PtSnSe3 (P1)

This crystal was derived from PdSnSe3 (C2/m) by replacing Pd by Pt, then rearranging the Pt and Sn atoms into a pattern of space group P1.

How was it computed?
r2SCAN+rVV10: meta-GGA DFT (VASP), gave the structure
HSE06: hybrid DFT (VASP), at the r2SCAN+rVV10 geometry

Computing times, on virtual CPUs of a shared Intel Xeon server
Method | k-points | One run
r2SCAN+rVV10 (VASP) | 4×4×3 | 6.2 min on 16 CPUs
HSE06 (VASP) | 2×2×2 | 11 min on 16 CPUs
One run is the wall time to compute the 20-atom cell from scratch, at fixed geometry with those k-points, plus any analysis of its bands, orbitals and charges, which differs between methods.

The cell's proportions changed by 27% as it relaxed. Spin-orbit coupling is left out of the properties listed below, though the crystal holds Pt.

What does the calculation predict?
Property | Method and value
Band gap (eV) | r2SCAN+rVV10 gives 0.04, HSE06 gives 0.32
Formation energy (eV/atom) | r2SCAN+rVV10 gives −0.248
Volume per atom (Å³) | r2SCAN+rVV10 gives 25.77

What is known of its stability?
In r2SCAN+rVV10 another ordering, of space group P-1, lies 156 meV/atom lower.

Where are the atoms?
Triclinic, P1 (No. 1), with a = 7.439 Å, b = 7.460 Å, c = 10.367 Å, α = 92.3°, β = 110.9°, γ = 104.3°
Se (0.437, 0.736, 0.0036), (0.940, 0.720, 0.0167), (0.576, 0.331, 0.9897), (0.031, 0.257, 0.9375), (0.671, 0.329, 0.6360), (0.130, 0.329, 0.6344), (0.362, 0.633, 0.3773), (0.830, 0.637, 0.3742), (0.453, 0.183, 0.2805), (0.924, 0.191, 0.2801), (0.591, 0.843, 0.7190), (0.047, 0.845, 0.7191)
Pt (0.712, 0.773, 0.5387), (0.786, 0.211, 0.4652), (0.655, 0.161, 0.8290), (0.253, 0.163, 0.8290)
Sn (0.221, 0.806, 0.5432), (0.282, 0.173, 0.4742), (0.302, 0.834, 0.1767), (0.795, 0.842, 0.1760)